Relaxed structures: Au3CuIn2

Films of Au3CuIn2 with (110) faces were cut to different thicknesses. Each has the bulk's composition, and bare surfaces. The in-plane lattice was held at the bulk's, and all atoms relaxed.

The (110) surface of Au3CuIn2 (P4mm), 5.0 Å film, relaxed in PBEsol:
12
Lattice="8.5721 0 0 0 4.9794 0 0 0 15.5057" pbc="T T F"
In 4.296 0 6.376
Au 7.184 0 6.443
In 0.003 2.49 6.353
Au 5.582 2.49 6.437
Au 1.51 0 6.533
Cu 2.856 2.49 6.663
Cu 2.856 0 8.842
Au 1.51 2.49 8.972
Au 5.582 0 9.068
In 4.296 2.49 9.13
Au 7.184 2.49 9.063
In 0.003 0 9.153

The (110) surface of Au3CuIn2 (P4mm), 7.5 Å film, relaxed in PBEsol:
18
Lattice="8.5721 0 0 0 4.9794 0 0 0 18.0114" pbc="T T F"
In 4.296 0 6.34
In 0.009 2.49 6.331
Au 7.181 0 6.458
Au 5.596 2.49 6.456
Au 1.564 0 6.616
Cu 2.825 2.49 6.686
Cu 2.862 0 9.006
Au 5.568 0 9.006
In 8.554 0 9.006
Au 1.49 2.49 9.006
In 4.267 2.49 9.006
Au 7.182 2.49 9.006
Cu 2.825 2.49 11.325
Au 1.564 0 11.396
Au 7.181 0 11.553
Au 5.596 2.49 11.555
In 4.296 0 11.672
In 0.009 2.49 11.681

The (110) surface of Au3CuIn2 (P4mm), 10.0 Å film, relaxed in PBEsol:
24
Lattice="8.5721 0 0 0 4.9794 0 0 0 20.517" pbc="T T F"
In 4.299 0 6.335
In 0.017 2.49 6.335
Au 7.179 0 6.416
Au 5.585 2.49 6.42
Au 1.56 0 6.577
Cu 2.801 2.49 6.698
Cu 2.84 0 9.002
Au 5.592 0 8.987
In 8.566 0 8.968
In 4.278 2.49 9.002
Au 7.179 2.49 8.99
Au 1.537 2.49 9.098
Au 1.537 0 11.419
In 4.278 0 11.515
Au 7.179 0 11.527
Cu 2.84 2.49 11.515
Au 5.592 2.49 11.53
In 8.566 2.49 11.549
Cu 2.801 0 13.819
Au 1.56 2.49 13.94
Au 5.585 0 14.097
Au 7.179 2.49 14.101
In 0.017 0 14.182
In 4.299 2.49 14.182
